Relaxed structures: GdB6

In GdB6, every Gd atom was replaced by Y or La. Each began in the structure of GdB6, and the atoms and the lattice relaxed within its symmetry.

LaB6 (Pm-3m), held on the lattice of GdB6, relaxed in PBEsol (VASP):
{"group": "Pm-3m", "cell": {"a": 4.089}, "sites": [["B", "6f", 0.1992, 0.5, 0.5], ["La", "1a", 0, 0, 0]]}
